Relaxed structures: In3B2AlSb6

In In3B2AlSb6, one Sb atom in 12 (next to 1 B) was replaced by Si, Ge or Sn. All runs used one cell of 24 atoms, in which the atoms and the lattice relaxed.

In3B2AlSb6 (P2), relaxed in r2SCAN:
{"group": "P2", "cell": {"a": 5.993, "b": 6.204, "c": 9.47, "beta": 108.45}, "sites": [["Al", "1c", 0.5, 0.9999, 0], ["B", "2e", 0.1727, 0, 0.3453], ["In", "1a", 0, 0.5, 0], ["In", "2e", 0.3288, 0.5, 0.6576], ["Sb", "1b", 0, 0.8056, 0.5], ["Sb", "1d", 0.5, 0.1945, 0.5], ["Sb", "2e", 0.1298, 0.2163, 0.8131], ["Sb", "2e", 0.3167, 0.7837, 0.1869]]}

In3B2AlSb6 (P2), relaxed in PBEsol:
{"group": "P2", "cell": {"a": 5.958, "b": 6.164, "c": 9.409, "beta": 108.45}, "sites": [["Al", "1c", 0.5, 0.0001, 0], ["B", "2e", 0.173, 0, 0.346], ["In", "1a", 0, 0.5, 0], ["In", "2e", 0.3286, 0.5, 0.6571], ["Sb", "1b", 0, 0.8073, 0.5], ["Sb", "1d", 0.5, 0.1926, 0.5], ["Sb", "2e", 0.1278, 0.2153, 0.812], ["Sb", "2e", 0.3158, 0.7848, 0.188]]}

Si substituting for Sb (next to 1 B) in In3B2AlSb6 (P2), 1 in 12, relaxed in r2SCAN:
24
Lattice="5.9187 -0.0087 6.2243 -5.8953 0.0299 6.2017 2.9823 -8.8792 -0.0098" pbc="T T T"
Sb 1.517 -4.395 1.211
In 0.037 -5.849 3.071
In 2.825 -2.886 3.222
In 0.153 -0.158 3.254
Sb 1.707 -7.219 4.834
Sb -1.42 -4.431 4.998
Sb 4.446 -4.396 4.977
Si 1.297 -1.708 4.959
B 0.102 -2.973 6.119
Al 2.846 -0.13 6.13
Al 0.053 -8.842 6.207
B -2.931 -5.795 6.219
B 2.998 -5.795 6.187
B 5.931 -3.065 6.214
Sb 1.521 -4.399 7.37
Sb 4.314 -7.227 7.508
Sb -1.314 -1.664 7.544
Sb 4.643 -1.624 7.549
Sb -1.632 -7.232 7.576
In 2.961 -8.842 9.306
In 0.032 -5.787 9.282
In 3.013 -3.039 9.309
Sb 1.622 -7.201 11.098
Sb 1.358 -1.628 11.062

Si substituting for Sb (next to 1 B) in In3B2AlSb6 (P2), 1 in 12, relaxed in PBEsol:
24
Lattice="5.8795 -0.0119 6.1897 -5.8553 0.0335 6.1662 2.9677 -8.8202 -0.0098" pbc="T T T"
Sb 1.511 -4.363 1.193
In 0.036 -5.803 3.052
In 2.801 -2.87 3.207
In 0.168 -0.158 3.242
Sb 1.712 -7.16 4.803
Si 1.275 -1.717 4.945
Sb -1.413 -4.406 4.982
Sb 4.422 -4.364 4.954
B 2.983 -5.751 6.147
B 0.087 -2.97 6.097
Al 2.822 -0.142 6.096
Al 0.061 -8.777 6.169
B -2.911 -5.755 6.187
B 5.899 -3.05 6.176
Sb 1.52 -4.365 7.316
Sb -1.62 -7.172 7.53
Sb 4.28 -7.172 7.455
Sb -1.302 -1.665 7.496
Sb 4.635 -1.613 7.5
In 0.044 -5.738 9.23
In 2.94 -8.779 9.253
In 3.004 -3.018 9.255
Sb 1.615 -7.146 11.047
Sb 1.346 -1.621 10.998

Ge substituting for Sb (next to 1 B) in In3B2AlSb6 (P2), 1 in 12, relaxed in r2SCAN:
24
Lattice="5.9193 0.0045 6.2306 -5.9057 0.0119 6.2173 2.9618 -8.8873 -0.0085" pbc="T T T"
Sb 1.502 -4.407 1.208
In 0.024 -5.853 3.08
In 2.828 -2.898 3.199
In 0.145 -0.138 3.23
Sb 1.687 -7.231 4.851
Sb -1.441 -4.445 5.011
Sb 4.428 -4.4 4.989
Ge 1.307 -1.696 4.977
Al 0.025 -8.865 6.215
B -2.953 -5.814 6.222
B 2.978 -5.801 6.202
B 5.919 -3.059 6.217
B 0.069 -3.003 6.155
Al 2.865 -0.097 6.157
Sb 1.5 -4.414 7.398
Sb 4.294 -7.225 7.535
Sb -1.655 -7.245 7.581
Sb -1.325 -1.673 7.562
Sb 4.635 -1.625 7.565
In 2.936 -8.857 9.317
In 0.003 -5.807 9.302
In 2.998 -3.039 9.321
Sb 1.602 -7.215 11.116
Sb 1.342 -1.635 11.084

Ge substituting for Sb (next to 1 B) in In3B2AlSb6 (P2), 1 in 12, relaxed in PBEsol:
24
Lattice="5.8813 0.0041 6.1971 -5.867 0.0115 6.1831 2.9426 -8.8257 -0.0078" pbc="T T T"
Sb 1.494 -4.372 1.189
In 0.023 -5.805 3.061
In 2.802 -2.879 3.184
In 0.16 -0.14 3.217
Sb 1.688 -7.171 4.822
Sb -1.435 -4.419 4.996
Sb 4.4 -4.366 4.967
Ge 1.286 -1.701 4.969
B 0.053 -2.999 6.134
Al 2.847 -0.103 6.126
Al 0.027 -8.801 6.178
B -2.935 -5.772 6.19
B 2.959 -5.755 6.164
B 5.883 -3.042 6.179
Sb 1.493 -4.383 7.348
Sb -1.651 -7.187 7.537
Sb 4.259 -7.165 7.486
Sb -1.315 -1.673 7.517
Sb 4.625 -1.616 7.519
In 2.913 -8.792 9.264
In 0.008 -5.763 9.252
In 2.985 -3.019 9.268
Sb 1.327 -1.63 11.023
Sb 1.596 -7.159 11.067

Sn substituting for Sb (next to 1 B) in In3B2AlSb6 (P2), 1 in 12, relaxed in r2SCAN:
24
Lattice="5.9245 0.0286 6.2513 -5.9461 -0.0247 6.272 2.9278 -8.9524 -0.008" pbc="T T T"
Sb 1.474 -4.473 1.191
In -0.004 -5.873 3.126
In 2.864 -2.976 3.12
In 0.099 -0.04 3.14
Sb 1.642 -7.29 4.901
Sb 4.392 -4.44 5.027
Sn 1.3 -1.704 5.01
Sb -1.51 -4.497 5.057
Al 5.873 -8.926 6.239
B -3.011 -5.885 6.232
B 5.899 -3.068 6.235
B 2.933 -5.846 6.26
B -0.045 -3.117 6.273
Al -2.964 -0.014 6.254
Sb 1.437 -4.488 7.491
Sb -1.701 -7.296 7.595
Sb 4.263 -7.246 7.623
Sb -1.36 -1.704 7.625
Sb 4.616 -1.645 7.61
In 2.899 -8.945 9.357
In -0.067 -5.896 9.39
In 2.955 -3.055 9.368
Sb 1.582 -7.289 11.169
Sb 1.298 -1.667 11.156

Sn substituting for Sb (next to 1 B) in In3B2AlSb6 (P2), 1 in 12, relaxed in PBEsol:
24
Lattice="5.8843 0.0322 6.2194 -5.9063 -0.0306 6.2405 2.9007 -8.883 -0.0064" pbc="T T T"
Sb 1.459 -4.436 1.171
In -0.003 -5.822 3.112
In 2.831 -2.951 3.104
In 0.12 -0.047 3.125
Sb 1.642 -7.23 4.878
Sb -1.507 -4.469 5.041
Sb 4.351 -4.399 5.012
Sn 1.279 -1.704 5.007
Al 5.829 -8.859 6.209
B -2.999 -5.841 6.198
B 2.907 -5.796 6.228
B 5.853 -3.044 6.2
Al -2.943 -0.016 6.216
B -0.059 -3.11 6.252
Sb 1.422 -4.458 7.447
Sb -1.702 -7.234 7.549
Sb 4.226 -7.176 7.579
Sb -1.349 -1.703 7.585
Sb 4.597 -1.635 7.57
In 2.876 -8.874 9.304
In -0.077 -5.848 9.346
In 2.934 -3.033 9.318
Sb 1.571 -7.229 11.117
Sb 1.277 -1.664 11.105
